Relaxed structures: WO3

Films of WO3 with (100) faces were cut to different thicknesses. Each has the bulk's composition, and bare surfaces. The in-plane lattice was held at the bulk's, and all atoms relaxed.

The (100) surface of WO3 (P4/ncc), 5.2 Å film, relaxed in r2SCAN:
16
Lattice="5.2205 0 0 0 7.9469 0 0 0 17.8316" pbc="T T F"
O 4.435 1.791 6.494
O 0.786 5.765 6.494
W 0.007 1.586 7.979
W 5.214 5.559 7.979
O 5.046 3.812 8.08
O 0.175 7.785 8.08
O 1.78 2.139 8.164
O 3.44 6.112 8.164
O 4.39 1.835 9.668
O 0.83 5.808 9.668
O 2.436 0.162 9.752
O 2.785 4.135 9.752
W 2.617 2.388 9.852
W 2.604 6.361 9.852
O 1.825 2.182 11.337
O 3.396 6.156 11.337

The (100) surface of WO3 (P4/ncc), 5.2 Å film, relaxed in PBEsol:
16
Lattice="5.2497 0 0 0 7.8711 0 0 0 17.8316" pbc="T T F"
O 4.455 1.799 6.505
O 0.795 5.734 6.505
W 0 1.61 7.998
W 0 5.545 7.998
O 1.791 2.1 8.136
O 5.101 3.78 8.11
O 3.459 6.035 8.136
O 0.148 7.716 8.11
O 2.476 0.155 9.722
O 4.416 1.836 9.696
O 2.773 4.091 9.722
O 0.834 5.771 9.696
W 2.624 2.326 9.834
W 2.625 6.261 9.834
O 1.83 2.137 11.327
O 3.419 6.072 11.327

The (100) surface of WO3 (P4/ncc), 5.2 Å film, relaxed in r2SCAN+rVV10:
16
Lattice="5.1889 0 0 0 7.9002 0 0 0 17.8316" pbc="T T F"
O 4.409 1.773 6.493
O 0.78 5.723 6.493
W 0.014 1.579 7.978
W 5.175 5.529 7.978
O 5.004 3.78 8.083
O 0.184 7.73 8.083
O 1.786 2.133 8.153
O 3.402 6.083 8.153
O 2.41 0.171 9.749
O 4.381 1.817 9.679
O 2.779 4.121 9.749
O 0.808 5.767 9.679
W 2.609 2.371 9.854
W 2.58 6.321 9.854
O 1.814 2.177 11.339
O 3.375 6.127 11.339

The (100) surface of WO3 (P4/ncc), 7.9 Å film, relaxed in r2SCAN:
24
Lattice="5.2205 0 0 0 7.9469 0 0 0 20.4562" pbc="T T F"
O 4.915 1.925 6.285
O 0.305 5.899 6.285
W 0.123 1.678 7.907
W 5.097 5.651 7.907
O 5.104 3.894 8.044
O 0.116 7.868 8.044
O 1.843 2.1 8.469
O 3.377 6.074 8.469
O 4.199 1.945 9.376
O 1.021 5.919 9.376
O 2.61 0.097 10.228
W 2.61 2.336 10.228
O 2.61 4.07 10.228
W 2.61 6.309 10.228
O 1.021 1.945 11.08
O 4.199 5.919 11.08
O 3.377 2.1 11.987
O 1.843 6.074 11.987
O 0.116 3.894 12.413
O 5.104 7.868 12.413
W 5.097 1.678 12.549
W 0.123 5.651 12.549
O 0.305 1.925 14.171
O 4.915 5.899 14.171

The (100) surface of WO3 (P4/ncc), 7.9 Å film, relaxed in r2SCAN+rVV10:
24
Lattice="5.1889 0 0 0 7.9002 0 0 0 20.4562" pbc="T T F"
O 4.875 1.91 6.292
O 0.314 5.86 6.292
W 0.128 1.674 7.912
W 5.061 5.624 7.912
O 5.064 3.864 8.057
O 0.125 7.815 8.057
O 1.853 2.095 8.454
O 3.336 6.046 8.454
O 4.189 1.926 9.398
O 1 5.877 9.398
O 2.594 0.106 10.228
W 2.594 2.32 10.228
O 2.594 4.056 10.228
W 2.594 6.27 10.228
O 1 1.926 11.058
O 4.189 5.877 11.058
O 3.336 2.095 12.002
O 1.853 6.046 12.002
O 0.125 3.864 12.4
O 5.064 7.815 12.4
W 5.061 1.674 12.544
W 0.128 5.624 12.544
O 0.314 1.91 14.164
O 4.875 5.86 14.164

The (100) surface of WO3 (P4/ncc), 10.5 Å film, relaxed in r2SCAN:
32
Lattice="5.2205 0 0 0 7.9469 0 0 0 23.0808" pbc="T T F"
O 4.85 1.68 6.312
O 0.371 5.653 6.312
W 0.081 1.47 7.934
W 5.139 5.444 7.934
O 4.828 3.719 8.043
O 0.393 7.693 8.043
O 1.69 2.199 8.595
O 3.53 6.173 8.595
O 4.016 1.523 9.266
O 1.204 5.496 9.266
W 2.591 2.253 10.261
O 2.998 3.935 10.307
W 2.629 6.227 10.261
O 2.222 7.908 10.307
O 1.01 2.213 11.247
O 4.21 6.186 11.247
O 3.621 1.761 11.834
O 1.6 5.734 11.834
O 0.388 0.039 12.774
W 5.202 1.72 12.82
O 4.832 4.012 12.774
W 0.019 5.694 12.82
O 1.406 2.451 13.815
O 3.814 6.424 13.815
O 4.3 1.774 14.486
O 0.92 5.748 14.486
O 2.218 0.254 15.038
O 3.003 4.227 15.038
W 2.692 2.503 15.147
W 2.529 6.477 15.147
O 2.24 2.294 16.768
O 2.981 6.267 16.768

The (100) surface of WO3 (P4/ncc), 10.5 Å film, relaxed in r2SCAN+rVV10:
32
Lattice="5.1889 0 0 0 7.9002 0 0 0 23.0808" pbc="T T F"
O 4.787 1.626 6.346
O 0.402 5.576 6.346
W 0.084 1.432 7.959
W 5.105 5.382 7.959
O 4.771 3.661 8.069
O 0.418 7.611 8.069
O 1.697 2.187 8.59
O 3.492 6.137 8.59
O 4.003 1.459 9.306
O 1.186 5.409 9.306
W 2.576 2.232 10.268
O 3.021 3.905 10.318
W 2.613 6.183 10.268
O 2.167 7.855 10.318
O 0.977 2.227 11.225
O 4.212 6.177 11.225
O 3.571 1.723 11.856
O 1.618 5.673 11.856
O 0.427 0.045 12.763
W 5.171 1.718 12.813
O 4.762 3.995 12.763
W 0.018 5.668 12.813
O 1.408 2.491 13.775
O 3.781 6.441 13.775
O 4.291 1.763 14.491
O 0.898 5.713 14.491
O 2.177 0.29 15.012
O 3.012 4.24 15.012
W 2.678 2.518 15.122
W 2.511 6.468 15.122
O 2.192 2.324 16.735
O 2.997 6.274 16.735

The (100) surface of WO3 (P4/ncc), 13.1 Å film, relaxed in r2SCAN:
40
Lattice="5.2205 0 0 0 7.9469 0 0 0 25.7054" pbc="T T F"
O 4.908 1.838 6.295
O 0.312 5.812 6.295
W 0.099 1.612 7.926
W 5.122 5.585 7.926
O 4.922 3.843 8.051
O 0.299 7.817 8.051
O 1.732 2.228 8.587
O 3.488 6.201 8.587
O 4.073 1.748 9.302
O 1.148 5.721 9.302
O 2.396 0.08 10.319
W 2.606 2.333 10.288
O 2.824 4.053 10.319
W 2.615 6.306 10.288
O 1 2.125 11.264
O 4.221 6.099 11.264
O 3.629 2.001 11.857
O 1.592 5.974 11.857
O 0 0.041 12.853
W 0 1.781 12.853
O 0 4.014 12.853
W 0 5.754 12.853
O 1.592 2.001 13.848
O 3.629 5.974 13.848
O 4.221 2.125 14.441
O 1 6.099 14.441
O 2.824 0.08 15.387
W 2.615 2.333 15.418
O 2.396 4.053 15.387
W 2.606 6.306 15.418
O 1.148 1.748 16.404
O 4.073 5.721 16.404
O 3.488 2.228 17.118
O 1.732 6.201 17.118
O 0.299 3.843 17.654
O 4.922 7.817 17.654
W 5.122 1.612 17.78
W 0.099 5.585 17.78
O 0.312 1.838 19.41
O 4.908 5.812 19.41

The (100) surface of WO3 (P4/ncc), 13.1 Å film, relaxed in PBEsol:
40
Lattice="5.2497 0 0 0 7.8711 0 0 0 25.7054" pbc="T T F"
O 4.976 1.856 6.266
O 0.274 5.792 6.266
W 0.106 1.637 7.912
W 5.144 5.572 7.912
O 5.028 3.807 8.047
O 0.221 7.743 8.047
O 1.766 2.153 8.57
O 3.483 6.089 8.57
O 4.108 1.792 9.291
O 1.141 5.727 9.291
O 2.473 0.083 10.316
W 2.619 2.273 10.287
O 2.777 4.018 10.316
W 2.631 6.209 10.287
O 1.005 2.066 11.261
O 4.245 6.002 11.261
O 3.653 1.984 11.854
O 1.596 5.919 11.854
O 0 0.012 12.853
W 0 1.768 12.853
O 0 3.948 12.853
W 0 5.704 12.853
O 1.596 1.984 13.852
O 3.653 5.919 13.852
O 4.245 2.066 14.444
O 1.005 6.002 14.444
O 2.777 0.083 15.389
W 2.631 2.273 15.418
O 2.473 4.018 15.389
W 2.619 6.209 15.418
O 1.141 1.792 16.414
O 4.108 5.727 16.414
O 3.483 2.153 17.135
O 1.766 6.089 17.135
O 0.221 3.807 17.659
O 5.028 7.743 17.659
W 5.144 1.637 17.793
W 0.106 5.572 17.793
O 0.274 1.856 19.439
O 4.976 5.792 19.439

The (100) surface of WO3 (P4/ncc), 13.1 Å film, relaxed in r2SCAN+rVV10:
40
Lattice="5.1889 0 0 0 7.9002 0 0 0 25.7054" pbc="T T F"
O 4.842 1.799 6.331
O 0.347 5.749 6.331
W 0.102 1.591 7.954
W 5.087 5.541 7.954
O 4.844 3.803 8.082
O 0.345 7.753 8.082
O 1.734 2.251 8.586
O 3.455 6.201 8.586
O 4.056 1.688 9.342
O 1.133 5.638 9.342
O 2.331 0.093 10.329
W 2.59 2.329 10.296
O 2.858 4.044 10.329
W 2.598 6.279 10.296
O 0.972 2.15 11.252
O 4.217 6.1 11.252
O 3.581 1.988 11.883
O 1.608 5.938 11.883
O 0 0.047 12.853
W 0 1.79 12.853
O 0 3.997 12.853
W 0 5.74 12.853
O 1.608 1.988 13.822
O 3.581 5.938 13.822
O 4.217 2.15 14.454
O 0.972 6.1 14.454
O 2.858 0.093 15.376
W 2.598 2.329 15.409
O 2.331 4.044 15.376
W 2.59 6.279 15.409
O 1.133 1.688 16.363
O 4.056 5.638 16.363
O 3.455 2.251 17.119
O 1.734 6.201 17.119
O 0.345 3.803 17.623
O 4.844 7.753 17.623
W 5.087 1.591 17.752
W 0.102 5.541 17.752
O 0.347 1.799 19.375
O 4.842 5.749 19.375
